Relaxed structures: CaH2

The crystal structure of CaH2 was changed from Pnma to rutile or Cmcm. The composition was held, and the atoms and the lattice relaxed within each structure's symmetry.

CaH2 (P42/mnm), unstable to distortion according to a learned potential, relaxed in PBE (GPAW):
{"group": "P4_2/mnm", "cell": {"a": 5.082, "c": 3.656}, "sites": [["Ca", "2a", 0, 0, 0], ["H", "4f", 0.1879, 0.8121, 0.5]]}

CaH2 (P63/mmc), unstable to distortion according to a learned potential, relaxed in PBE (GPAW):
{"group": "P6_3/mmc", "cell": {"a": 3.813, "c": 5.336}, "sites": [["Ca", "2d", "1/3", "2/3", 0.75], ["H", "2a", 0, 0, 0], ["H", "2c", "1/3", "2/3", 0.25]]}
